Relaxed structures: Al2PSb

In Al2PSb, a fraction x of the Al atoms was replaced by Ga. Every composition used one cell of 8 atoms with 4 of these sites, and the atoms and the lattice relaxed.

Al2PSb (Pmc21), relaxed in PBEsol+D3(BJ) (GPAW):
{"group": "Pmc2_1", "cell": {"a": 4.057, "b": 7.027, "c": 6.671}, "sites": [["Al", "2a", 0, 0.3096, 0.0197], ["Al", "2b", 0.5, 0.1463, 0.4793], ["P", "2b", 0.5, 0.1596, 0.1243], ["Sb", "2a", 0, 0.3308, 0.6264]]}

Al2PSb (Pmc21), relaxed in r2SCAN+D3(BJ) (GPAW):
{"group": "Pmc2_1", "cell": {"a": 4.083, "b": 7.081, "c": 6.724}, "sites": [["Al", "2a", 0, 0.3101, 0.019], ["Al", "2b", 0.5, 0.1461, 0.4798], ["P", "2b", 0.5, 0.1594, 0.1248], ["Sb", "2a", 0, 0.3305, 0.6263]]}

Al2PSb (Pmc21), relaxed in TM (VASP):
{"group": "Pmc2_1", "cell": {"a": 4.078, "b": 7.075, "c": 6.718}, "sites": [["Al", "2a", 0, 0.3083, 0.0202], ["Al", "2b", 0.5, 0.1458, 0.4784], ["P", "2b", 0.5, 0.1585, 0.1246], ["Sb", "2a", 0, 0.3312, 0.6265]]}

Al2PSb (Pmc21), relaxed in LDA (CP2K):
{"group": "Pmc2_1", "cell": {"a": 4.061, "b": 7.033, "c": 6.681}, "sites": [["Al", "2a", 0, 0.3102, 0.0188], ["Al", "2b", 0.5, 0.1465, 0.4802], ["P", "2b", 0.5, 0.1594, 0.1249], ["Sb", "2a", 0, 0.3303, 0.6259]]}

Al3GaP2Sb2 (Pm), relaxed in HSE06 (our DFT code):
{"group": "Pm", "cell": {"a": 6.737, "b": 4.095, "c": 7.103, "beta": 90.08}, "sites": [["Al", "1a", 0.4813, 0, 0.3097], ["Al", "1a", 0.98, 0, 0.6906], ["Al", "1b", 0.0204, 0.5, 0.1461], ["Ga", "1b", 0.5195, 0.5, 0.8527], ["P", "1b", 0.3757, 0.5, 0.1592], ["P", "1b", 0.8752, 0.5, 0.8408], ["Sb", "1a", 0.374, 0, 0.6704], ["Sb", "1a", 0.8744, 0, 0.3305]]}

Al3GaP2Sb2 (Pm), relaxed in PBEsol (our DFT code):
{"group": "Pm", "cell": {"a": 6.719, "b": 4.088, "c": 7.082, "beta": 90.08}, "sites": [["Al", "1a", 0.4809, 0, 0.3091], ["Al", "1a", 0.9793, 0, 0.6915], ["Al", "1b", 0.021, 0.5, 0.1459], ["Ga", "1b", 0.5198, 0.5, 0.8526], ["P", "1b", 0.3764, 0.5, 0.1584], ["P", "1b", 0.8743, 0.5, 0.8409], ["Sb", "1a", 0.374, 0, 0.6707], ["Sb", "1a", 0.8746, 0, 0.3308]]}

Al3GaP2Sb2 (Pm), relaxed in r2SCAN (our DFT code):
{"group": "Pm", "cell": {"a": 6.746, "b": 4.095, "c": 7.105, "beta": 90.08}, "sites": [["Al", "1a", 0.4817, 0, 0.3093], ["Al", "1a", 0.98, 0, 0.6911], ["Al", "1b", 0.0205, 0.5, 0.146], ["Ga", "1b", 0.5195, 0.5, 0.8527], ["P", "1b", 0.3758, 0.5, 0.1587], ["P", "1b", 0.8745, 0.5, 0.841], ["Sb", "1a", 0.374, 0, 0.6705], ["Sb", "1a", 0.8744, 0, 0.3307]]}

Al3GaP2Sb2 (Pm), relaxed in TM (VASP):
{"group": "Pm", "cell": {"a": 6.706, "b": 4.068, "c": 7.07, "beta": 90.04}, "sites": [["Al", "1a", 0.4805, 0, 0.3044], ["Al", "1a", 0.9787, 0, 0.697], ["Al", "1b", 0.0222, 0.5, 0.1505], ["Ga", "1b", 0.5206, 0.5, 0.846], ["P", "1b", 0.3768, 0.5, 0.1539], ["P", "1b", 0.8752, 0.5, 0.8462], ["Sb", "1a", 0.3727, 0, 0.6658], ["Sb", "1a", 0.8738, 0, 0.3363]]}

Al3GaP2Sb2 (Pm), relaxed in LDA (CP2K):
{"group": "Pm", "cell": {"a": 6.672, "b": 4.055, "c": 7.022, "beta": 90.07}, "sites": [["Al", "1a", 0.4818, 0, 0.3098], ["Al", "1a", 0.9802, 0, 0.6906], ["Al", "1b", 0.0201, 0.5, 0.1463], ["Ga", "1b", 0.5195, 0.5, 0.8525], ["P", "1b", 0.3758, 0.5, 0.1591], ["P", "1b", 0.8745, 0.5, 0.8406], ["Sb", "1a", 0.374, 0, 0.6707], ["Sb", "1a", 0.8745, 0, 0.3304]]}

AlGaPSb (Pmc21), relaxed in PBEsol+D3(BJ) (GPAW):
{"group": "Pmc2_1", "cell": {"a": 4.054, "b": 7.005, "c": 6.674}, "sites": [["Al", "2b", 0.5, 0.1457, 0.4795], ["Ga", "2a", 0, 0.3132, 0.0178], ["P", "2b", 0.5, 0.1595, 0.1255], ["Sb", "2a", 0, 0.3299, 0.6271]]}

AlGaPSb (Pmc21), relaxed in r2SCAN+D3(BJ) (GPAW):
{"group": "Pmc2_1", "cell": {"a": 4.08, "b": 7.056, "c": 6.719}, "sites": [["Al", "2b", 0.5, 0.1459, 0.4799], ["Ga", "2a", 0, 0.3133, 0.0172], ["P", "2b", 0.5, 0.1591, 0.1257], ["Sb", "2a", 0, 0.3302, 0.627]]}

AlGaPSb (Pmc21), relaxed in TM (VASP):
{"group": "Pmc2_1", "cell": {"a": 4.068, "b": 7.043, "c": 6.716}, "sites": [["Al", "2b", 0.5, 0.148, 0.4794], ["Ga", "2a", 0, 0.3072, 0.0173], ["P", "2b", 0.5, 0.1562, 0.126], ["Sb", "2a", 0, 0.3343, 0.6271]]}

AlGa3P2Sb2 (Pm), relaxed in HSE06 (our DFT code):
{"group": "Pm", "cell": {"a": 6.737, "b": 4.09, "c": 7.089, "beta": 90.07}, "sites": [["Al", "1b", 0.4799, 0.5, 0.8542], ["Ga", "1a", 0.0175, 0, 0.6881], ["Ga", "1a", 0.5185, 0, 0.3114], ["Ga", "1b", 0.9807, 0.5, 0.147], ["P", "1b", 0.125, 0.5, 0.8412], ["P", "1b", 0.6258, 0.5, 0.159], ["Sb", "1a", 0.1262, 0, 0.3294], ["Sb", "1a", 0.6261, 0, 0.6697]]}

AlGa3P2Sb2 (Pm), relaxed in PBEsol (our DFT code):
{"group": "Pm", "cell": {"a": 6.712, "b": 4.072, "c": 7.055, "beta": 90.05}, "sites": [["Al", "1b", 0.479, 0.5, 0.8543], ["Ga", "1a", 0.0178, 0, 0.6885], ["Ga", "1a", 0.5191, 0, 0.3107], ["Ga", "1b", 0.9802, 0.5, 0.1472], ["P", "1b", 0.1238, 0.5, 0.8415], ["P", "1b", 0.6262, 0.5, 0.1594], ["Sb", "1a", 0.1268, 0, 0.3296], ["Sb", "1a", 0.6266, 0, 0.6688]]}

AlGa3P2Sb2 (Pm), relaxed in r2SCAN (our DFT code):
{"group": "Pm", "cell": {"a": 6.737, "b": 4.084, "c": 7.08, "beta": 90.06}, "sites": [["Al", "1b", 0.4795, 0.5, 0.8542], ["Ga", "1a", 0.0172, 0, 0.6883], ["Ga", "1a", 0.5185, 0, 0.3111], ["Ga", "1b", 0.9805, 0.5, 0.1472], ["P", "1b", 0.1246, 0.5, 0.8416], ["P", "1b", 0.6262, 0.5, 0.1589], ["Sb", "1a", 0.1266, 0, 0.3295], ["Sb", "1a", 0.6264, 0, 0.6692]]}

AlGa3P2Sb2 (Pm), relaxed in LDA (CP2K):
{"group": "Pm", "cell": {"a": 6.663, "b": 4.041, "c": 6.998, "beta": 90.05}, "sites": [["Al", "1b", 0.48, 0.5, 0.8534], ["Ga", "1a", 0.0171, 0, 0.6886], ["Ga", "1a", 0.5183, 0, 0.3108], ["Ga", "1b", 0.9807, 0.5, 0.1478], ["P", "1b", 0.1246, 0.5, 0.8415], ["P", "1b", 0.6262, 0.5, 0.1589], ["Sb", "1a", 0.1264, 0, 0.3299], ["Sb", "1a", 0.6262, 0, 0.6691]]}

Ga2PSb (Pmc21), relaxed in PBEsol+D3(BJ) (GPAW):
{"group": "Pmc2_1", "cell": {"a": 4.043, "b": 6.999, "c": 6.663}, "sites": [["Ga", "2a", 0, 0.3122, 0.0177], ["Ga", "2b", 0.5, 0.1482, 0.4807], ["P", "2b", 0.5, 0.1596, 0.1248], ["Sb", "2a", 0, 0.33, 0.6266]]}

Ga2PSb (Pmc21), relaxed in LDA (CP2K):
{"group": "Pmc2_1", "cell": {"a": 4.035, "b": 6.986, "c": 6.651}, "sites": [["Ga", "2a", 0, 0.3112, 0.018], ["Ga", "2b", 0.5, 0.147, 0.4804], ["P", "2b", 0.5, 0.159, 0.1254], ["Sb", "2a", 0, 0.3295, 0.6261]]}
